Relaxed structures: S

In strained S, one S atom in 24 was replaced by As or Br. All runs used one cell of 24 atoms, in which the atoms and the lattice normal to the strained plane relaxed.

S (P3121), under +1.5% of biaxial strain in the (0001) plane, relaxed in LDA (VASP):
{"group": "P3_121", "cell": {"a": 4.392, "c": 4.349}, "sites": [["S", "3a", 0, 0.8063, "2/3"]]}

As substituting for S in S (P3121), under +1.5% of biaxial strain in the (0001) plane, 1 in 24, spin-polarized, relaxed in LDA (VASP):
24
Lattice="4.3917 7.6066 0 -8.7834 0.0001 -0.0674 0.0683 -0.0394 8.6892" pbc="T T T"
S -1.468 2.931 0.088
S -4.112 0.809 1.331
As 0.524 0.882 1.448
S 2.618 4.507 1.448
S -1.612 4.437 1.498
S -5.489 0.181 2.741
S -2.962 3.725 2.881
S 1.426 3.745 2.956
S 3.929 7.156 2.994
S 0.191 6.98 4.223
S -1.78 2.77 4.278
S -6.006 3.098 4.319
S -3.513 6.946 4.462
S -1.589 4.237 5.749
S -4.229 0.69 5.769
S 0.609 0.949 5.793
S 2.722 4.61 5.793
S -0.921 0.378 7.056
S 1.386 3.901 7.199
S -1.012 7.398 7.24
S -2.743 3.602 7.296
S -4.46 6.928 8.524
S -6.162 3.055 8.562
S 0.406 6.852 8.637

Br substituting for S in S (P3121), under +1.5% of biaxial strain in the (0001) plane, 1 in 24, spin-polarized, relaxed in LDA (VASP):
24
Lattice="4.3917 7.6066 -0.1621 -8.7821 0.0009 0.0647 -0.0634 -0.1531 8.6501" pbc="T T T"
S 0.327 6.65 -0.085
S -5.74 3.27 -0.012
Br 0.551 1.302 1.254
S -1.939 4.487 1.431
S -3.935 0.548 1.474
S -5.972 4.654 1.48
S -5.42 0.09 2.834
S 1.594 3.653 2.81
S -3.151 3.652 2.875
S 3.102 6.679 3.706
S -0.011 6.644 4.13
S -1.823 2.805 4.226
S -3.781 6.715 4.206
S -5.959 3.202 4.437
S -7.935 0.788 5.648
S -1.639 4.264 5.663
S 2.327 4.649 5.786
S -4.224 0.367 5.854
S -0.802 0.534 6.822
S -3.088 3.785 7.061
S -1.078 7.254 7.181
S 1.434 3.492 7.257
S 4.138 7.16 8.302
S -1.986 2.921 8.576
